Relaxed structures: Sn2GeSiO8

Biaxial strain was applied to Sn2GeSiO8 in the (001) plane. Positive strain is tensile. Indices refer to the conventional cell of the ordered crystal (Cmmm). The atoms and the rest of the lattice relaxed, so that the only stress is the imposed one.

Sn2GeSiO8 (Cmmm), +1.5% biaxial strain in the (001) plane, relaxed in PBE (ABINIT):
{"group": "Cmmm", "cell": {"a": 6.522, "b": 6.666, "c": 6.015}, "sites": [["Ge", "2b", 0, 0.5, 0], ["O", "4g", 0.2074, 0, 0], ["O", "4h", 0.2183, 0, 0.5], ["O", "8n", 0, 0.3221, 0.2629], ["Si", "2c", 0, 0.5, 0.5], ["Sn", "4k", 0, 0, 0.2545]]}

Sn2GeSiO8 (Cmmm), +3% biaxial strain in the (001) plane, relaxed in PBE (ABINIT):
{"group": "Cmmm", "cell": {"a": 6.619, "b": 6.765, "c": 5.964}, "sites": [["Ge", "2b", 0, 0.5, 0], ["O", "4g", 0.2067, 0, 0], ["O", "4h", 0.2168, 0, 0.5], ["O", "8n", 0, 0.3236, 0.2631], ["Si", "2c", 0, 0.5, 0.5], ["Sn", "4k", 0, 0, 0.2543]]}

Sn2GeSiO8 (Cmmm), +4.5% biaxial strain in the (001) plane, relaxed in PBE (ABINIT):
{"group": "Cmmm", "cell": {"a": 6.715, "b": 6.863, "c": 5.919}, "sites": [["Ge", "2b", 0, 0.5, 0], ["O", "4g", 0.2056, 0, 0], ["O", "4h", 0.215, 0, 0.5], ["O", "8n", 0, 0.3254, 0.2634], ["Si", "2c", 0, 0.5, 0.5], ["Sn", "4k", 0, 0, 0.254]]}

Sn2GeSiO8 (Cmmm), +4.5% biaxial strain in the (001) plane, other dimensions held, relaxed in PBE (ABINIT):
{"group": "Cmmm", "cell": {"a": 6.715, "b": 6.863, "c": 6.071}, "sites": [["Ge", "2b", 0, 0.5, 0], ["O", "4g", 0.2045, 0, 0], ["O", "4h", 0.2143, 0, 0.5], ["O", "8n", 0, 0.3254, 0.2638], ["Si", "2c", 0, 0.5, 0.5], ["Sn", "4k", 0, 0, 0.2543]]}
